Computed properties of CoCu2Sn2 (P-6m2)

This crystal was built from PdCu2Sn2 (P3m1; itself made from Pd2AuSn2 by substitution) by replacing Pd by Co.

Method
Structure relaxed by r2SCAN in our DFT code. Also run on that structure: RPA@r2SCAN (VASP). Relaxed separately: the hybrid HSE06 (our DFT code) and PBEsol (our DFT code).

Computing times, on virtual CPUs of a shared AMD EPYC server
Method | k-points | One run
r2SCAN (our DFT code) | 10×10×7 | 56 s on 1 CPU
PBEsol (our DFT code) | 10×10×7 | 30 s on 1 CPU
r2SCAN+rVV10 (our DFT code) | 10×10×7 | 1.7 min on 1 CPU
HSE06 (our DFT code) | 8×8×6 | 2 min on 4 CPUs
HSE12s (our DFT code) | 8×8×6 | 2.3 min on 4 CPUs
RPA@r2SCAN (VASP) | n/a | not given
One run is the wall time to compute the 5-atom cell from scratch, at fixed geometry with those k-points, plus any analysis of its bands, orbitals and charges, which differs between methods. The RPA's time for a cell covers about twenty starts of its program, on the primitive cell and several k-meshes, which count as one run.

The properties listed below are for a state with no moment on Co. The RPA's numerical error is about 5 meV per atom in a crystal with a clear gap and 15 in one without, or at times three times that, so it doesn't resolve smaller differences. Its formation energies count from magnetic elements whose own energies can be 0.1 to 0.2 eV per atom off. HSE06 tends to make a metal's bands too wide and its moments too large, so a GGA is often nearer to measurement. The density of states is a broadened average over interpolated bands, and can be 20% or more from the value at the Fermi level itself.

Structure
{"space_group": "P-6m2 (No. 187)", "abc_angstrom": [4.263, 4.263, 5.097], "angles": [90, 90, 120], "sites": [["Cu", "2i", 0.6667, 0.3333, 0.249], ["Co", "1b", 0, 0, 0.5], ["Sn", "1a", 0, 0, 0], ["Sn", "1d", 0.3333, 0.6667, 0.5]]}

Properties
Property | Method and value
Formation energy (eV/atom) | r2SCAN gives 0.030, HSE06 gives 0.049, PBEsol gives −0.088, RPA@r2SCAN gives −0.065
Volume per atom (Å³) | r2SCAN gives 16.04, HSE06 gives 16.09, PBEsol gives 15.83
Bulk modulus (GPa) | HSE06 gives 120, PBEsol gives 129
Density of states at E_F (states/eV per atom) | r2SCAN gives 0.36, HSE06 gives 0.31, PBEsol gives 0.38
Shear modulus (GPa) | PBEsol gives 59
Debye temperature from elasticity (K) | PBEsol gives 343

It has no band gap in r2SCAN, and the states at the Fermi level are mainly Co d and Sn p. It has none in HSE06 or HSE12s either.

Stability
At 0 K, r2SCAN finds no imaginary vibration at the zone centre. In r2SCAN it is unstable against its elements.